Relaxed structures: CdIn2SnO6

In CdIn2SnO6, every Cd atom was replaced by Mg, Cu or Zn. Each began in the structure of CdIn2SnO6, and the atoms and the lattice relaxed within its symmetry.

CdIn2SnO6 (P-6m2), unstable to distortion according to a learned potential, relaxed in PBEsol (VASP):
{"group": "P-6m2", "cell": {"a": 3.567, "c": 12.525}, "sites": [["Cd", "1d", "1/3", "2/3", 0.5], ["In", "2i", "2/3", "1/3", 0.2568], ["O", "1e", "2/3", "1/3", 0], ["O", "1f", "2/3", "1/3", 0.5], ["O", "2g", 0, 0, 0.1587], ["O", "2h", "1/3", "2/3", 0.3091], ["Sn", "1a", 0, 0, 0]]}

ZnIn2SnO6 (P-6m2), unstable to distortion according to a learned potential, relaxed in PBEsol (VASP):
{"group": "P-6m2", "cell": {"a": 3.522, "c": 11.857}, "sites": [["In", "2i", "2/3", "1/3", 0.2742], ["O", "1e", "2/3", "1/3", 0], ["O", "1f", "2/3", "1/3", 0.5], ["O", "2g", 0, 0, 0.1672], ["O", "2h", "1/3", "2/3", 0.3263], ["Sn", "1a", 0, 0, 0], ["Zn", "1d", "1/3", "2/3", 0.5]]}

CuIn2SnO6 (P-6m2), held on the lattice of CdIn2SnO6, spin-polarized, relaxed in PBEsol (VASP):
{"group": "P-6m2", "cell": {"a": 3.567, "c": 12.525}, "sites": [["Cu", "1d", "1/3", "2/3", 0.5], ["In", "2i", "2/3", "1/3", 0.2728], ["O", "1e", "2/3", "1/3", 0], ["O", "1f", "2/3", "1/3", 0.5], ["O", "2g", 0, 0, 0.1672], ["O", "2h", "1/3", "2/3", 0.3352], ["Sn", "1a", 0, 0, 0]]}
